Relaxed structures: KNaHgTe2

In KNaHgTe2, one K atom in 9 was replaced by Rb or Sr. All runs used one cell of 45 atoms, in which the atoms and the lattice relaxed.

KNaHgTe2 (I-4m2), relaxed in PBEsol:
{"group": "I-4m2", "cell": {"a": 4.65, "c": 14.924}, "sites": [["Hg", "2d", 0, 0.5, 0.75], ["K", "2a", 0, 0, 0], ["Na", "2c", 0, 0.5, 0.25], ["Te", "4e", 0, 0, 0.3721]]}

KNaHgTe2 (I-4m2), relaxed in r2SCAN+D3(BJ):
{"group": "I-4m2", "cell": {"a": 4.633, "c": 15.129}, "sites": [["Hg", "2d", 0, 0.5, 0.75], ["K", "2a", 0, 0, 0], ["Na", "2c", 0, 0.5, 0.25], ["Te", "4e", 0, 0, 0.3712]]}

Rb substituting for K in KNaHgTe2 (I-4m2), 1 in 9, relaxed in r2SCAN:
{"group": "I-4m2", "cell": {"a": 14.086, "c": 15.339}, "sites": [["Hg", "2d", 0, 0.5, 0.75], ["Hg", "8h", 0.1665, 0.3335, 0.25], ["Hg", "8i", 0, 0.1668, 0.7503], ["K", "8g", 0.1666, 0.1666, 0.5], ["K", "8i", 0, 0.3339, 0.0002], ["Na", "2c", 0, 0.5, 0.25], ["Na", "8h", 0.1664, 0.3336, 0.75], ["Na", "8i", 0, 0.1669, 0.25], ["Rb", "2a", 0, 0, 0], ["Te", "4e", 0, 0, 0.3686], ["Te", "8i", 0, 0.3333, 0.6311], ["Te", "8i", 0, 0.3335, 0.369], ["Te", "16j", 0.1671, 0.1674, 0.1314]]}

Rb substituting for K in KNaHgTe2 (I-4m2), 1 in 9, relaxed in PBEsol:
{"group": "I-4m2", "cell": {"a": 13.967, "c": 14.94}, "sites": [["Hg", "2d", 0, 0.5, 0.75], ["Hg", "8h", 0.1666, 0.3334, 0.25], ["Hg", "8i", 0, 0.1668, 0.7502], ["K", "8g", 0.1666, 0.1666, 0.5], ["K", "8i", 0, 0.3338, 0.0002], ["Na", "2c", 0, 0.5, 0.25], ["Na", "8h", 0.1664, 0.3336, 0.75], ["Na", "8i", 0, 0.1669, 0.25], ["Rb", "2a", 0, 0, 0], ["Te", "4e", 0, 0, 0.3716], ["Te", "8i", 0, 0.3333, 0.6281], ["Te", "8i", 0, 0.3334, 0.3719], ["Te", "16j", 0.1671, 0.1673, 0.1284]]}

Rb substituting for K in KNaHgTe2 (I-4m2), 1 in 9, relaxed in HSE06:
{"group": "I-4m2", "cell": {"a": 14.146, "c": 15.331}, "sites": [["Hg", "2d", 0, 0.5, 0.75], ["Hg", "8h", 0.1666, 0.3334, 0.25], ["Hg", "8i", 0, 0.1668, 0.7501], ["K", "8g", 0.1666, 0.1666, 0.5], ["K", "8i", 0, 0.334, 0.0003], ["Na", "2c", 0, 0.5, 0.25], ["Na", "8h", 0.1664, 0.3336, 0.75], ["Na", "8i", 0, 0.1669, 0.25], ["Rb", "2a", 0, 0, 0], ["Te", "4e", 0, 0, 0.367], ["Te", "8i", 0, 0.3334, 0.6326], ["Te", "8i", 0, 0.3334, 0.3674], ["Te", "16j", 0.1671, 0.1672, 0.133]]}

Sr substituting for K in KNaHgTe2 (I-4m2), 1 in 9, relaxed in r2SCAN:
{"group": "I-4m2", "cell": {"a": 14.033, "c": 15.268}, "sites": [["Hg", "2d", 0, 0.5, 0.75], ["Hg", "8h", 0.165, 0.335, 0.25], ["Hg", "8i", 0, 0.1657, 0.7467], ["K", "8g", 0.1674, 0.1674, 0.5], ["K", "8i", 0, 0.3354, 0.9985], ["Na", "2c", 0, 0.5, 0.25], ["Na", "8h", 0.1691, 0.3309, 0.75], ["Na", "8i", 0, 0.1674, 0.2518], ["Sr", "2a", 0, 0, 0], ["Te", "4e", 0, 0, 0.3719], ["Te", "8i", 0, 0.3329, 0.6304], ["Te", "8i", 0, 0.3333, 0.3719], ["Te", "16j", 0.1592, 0.1633, 0.8729]]}

Sr substituting for K in KNaHgTe2 (I-4m2), 1 in 9, relaxed in PBEsol:
{"group": "I-4m2", "cell": {"a": 13.913, "c": 14.893}, "sites": [["Hg", "2d", 0, 0.5, 0.75], ["Hg", "8h", 0.1652, 0.3348, 0.25], ["Hg", "8i", 0, 0.1656, 0.7465], ["K", "8g", 0.1674, 0.1674, 0.5], ["K", "8i", 0, 0.3351, 0.9987], ["Na", "2c", 0, 0.5, 0.25], ["Na", "8h", 0.1689, 0.3311, 0.75], ["Na", "8i", 0, 0.1675, 0.2522], ["Sr", "2a", 0, 0, 0], ["Te", "4e", 0, 0, 0.3749], ["Te", "8i", 0, 0.333, 0.6272], ["Te", "8i", 0, 0.3334, 0.3749], ["Te", "16j", 0.1594, 0.1632, 0.8755]]}

Sr substituting for K in KNaHgTe2 (I-4m2), 1 in 9, relaxed in r2SCAN+D3(BJ):
{"group": "I-4m2", "cell": {"a": 13.868, "c": 15.112}, "sites": [["Hg", "2d", 0, 0.5, 0.75], ["Hg", "8h", 0.1652, 0.3348, 0.25], ["Hg", "8i", 0, 0.1659, 0.7463], ["K", "8g", 0.1678, 0.1678, 0.5], ["K", "8i", 0, 0.3355, 0.9994], ["Na", "2c", 0, 0.5, 0.25], ["Na", "8h", 0.1689, 0.3311, 0.75], ["Na", "8i", 0, 0.1675, 0.2519], ["Sr", "2a", 0, 0, 0], ["Te", "4e", 0, 0, 0.3738], ["Te", "8i", 0, 0.3331, 0.6282], ["Te", "8i", 0, 0.3334, 0.3738], ["Te", "16j", 0.1596, 0.1636, 0.8744]]}

Sr substituting for K in KNaHgTe2 (I-4m2), 1 in 9, relaxed in HSE06:
{"group": "I-4m2", "cell": {"a": 14.1, "c": 15.234}, "sites": [["Hg", "2d", 0, 0.5, 0.75], ["Hg", "8h", 0.165, 0.335, 0.25], ["Hg", "8i", 0, 0.1656, 0.7468], ["K", "8g", 0.1671, 0.1671, 0.5], ["K", "8i", 0, 0.335, 0.9978], ["Na", "2c", 0, 0.5, 0.25], ["Na", "8h", 0.1691, 0.3309, 0.75], ["Na", "8i", 0, 0.1672, 0.2521], ["Sr", "2a", 0, 0, 0], ["Te", "4e", 0, 0, 0.3708], ["Te", "8i", 0, 0.3329, 0.6319], ["Te", "8i", 0, 0.3334, 0.3702], ["Te", "16j", 0.1591, 0.1632, 0.8713]]}
